Relaxed structures: K3TaO8

One point defect at a time was put into K3TaO8: O vacancy (5-fold site); K vacancy (4-fold site). The perfect cell has 24 atoms. Its lattice was held, and the atoms relaxed.

K3TaO8 (I-42m), relaxed in r2SCAN (VASP):
{"group": "I-42m", "cell": {"a": 6.817, "c": 7.762}, "sites": [["K", "2b", 0, 0, 0.5], ["K", "4d", 0, 0.5, 0.25], ["O", "8i", 0.14, 0.14, 0.8086], ["O", "8i", 0.2131, 0.2131, 0.9803], ["Ta", "2a", 0, 0, 0]]}

A neutral O vacancy (5-fold site) in K3TaO8 (I-42m), 24-atom cell, relaxed in r2SCAN (VASP):
23
Lattice="0 6.817 0 6.817 0 0 0 0 -7.7616" pbc="T T T"
O 1.469 1.469 -7.722
O 5.382 5.382 -7.548
O 1.02 1.02 -6.352
O 5.92 5.92 -6.244
K 6.71 3.421 -5.898
K 3.421 6.71 -5.898
O 4.277 2.377 -5.414
O 2.377 4.277 -5.414
O 4.928 1.995 -4.112
O 1.995 4.928 -4.112
K 0.079 0.079 -3.87
Ta 3.343 3.343 -3.932
O 4.832 4.832 -3.555
O 2.166 2.166 -3.189
O 4.205 4.205 -2.324
K 6.785 3.415 -2.023
K 3.415 6.785 -2.023
O 5.846 0.944 -1.498
O 0.944 5.846 -1.498
O 5.372 1.46 -0.164
O 1.46 5.372 -0.164
Ta 0.018 0.018 -0.019
K 3.392 3.392 -0.003

A neutral O vacancy (5-fold site) in K3TaO8 (I-42m), 24-atom cell, relaxed in PBEsol (VASP):
23
Lattice="0 6.7959 0 6.7959 0 0 0 0 -7.7878" pbc="T T T"
O 1.466 1.466 -7.751
O 5.364 5.364 -7.546
O 1.027 1.027 -6.387
O 5.904 5.904 -6.255
K 6.694 3.409 -5.952
K 3.409 6.694 -5.952
O 4.273 2.367 -5.422
O 2.367 4.273 -5.422
O 4.926 2.002 -4.128
O 2.002 4.926 -4.128
K 0.068 0.068 -3.873
Ta 3.338 3.338 -3.943
O 4.816 4.816 -3.534
O 2.158 2.158 -3.197
O 4.188 4.188 -2.32
K 6.763 3.39 -2.062
K 3.39 6.763 -2.062
O 5.81 0.937 -1.491
O 0.937 5.81 -1.491
O 5.353 1.456 -0.163
O 1.456 5.353 -0.163
Ta 0.016 0.016 -0.015
K 3.387 3.387 0

A neutral K vacancy (4-fold site) in K3TaO8 (I-42m), 24-atom cell, spin-polarized, relaxed in r2SCAN (VASP):
{"group": "P-4", "cell": {"a": 6.817, "c": 7.762}, "sites": [["K", "1a", 0, 0, 0], ["K", "1b", 0, 0, 0.5], ["K", "1c", 0.5, 0.5, 0], ["K", "2g", 0, 0.5, 0.7367], ["O", "4h", 0.1383, 0.6403, 0.0508], ["O", "4h", 0.1418, 0.3557, 0.4304], ["O", "4h", 0.2054, 0.2789, 0.2628], ["O", "4h", 0.2125, 0.7121, 0.2218], ["Ta", "2g", 0, 0.5, 0.2416]]}

A neutral K vacancy (4-fold site) in K3TaO8 (I-42m), 24-atom cell, spin-polarized, relaxed in PBEsol (VASP):
{"group": "P-4", "cell": {"a": 6.796, "c": 7.788}, "sites": [["K", "1a", 0, 0, 0], ["K", "1b", 0, 0, 0.5], ["K", "1c", 0.5, 0.5, 0], ["K", "2g", 0, 0.5, 0.7343], ["O", "4h", 0.1398, 0.6411, 0.0514], ["O", "4h", 0.141, 0.3542, 0.4289], ["O", "4h", 0.2046, 0.2776, 0.2621], ["O", "4h", 0.2146, 0.7109, 0.2203], ["Ta", "2g", 0, 0.5, 0.2415]]}
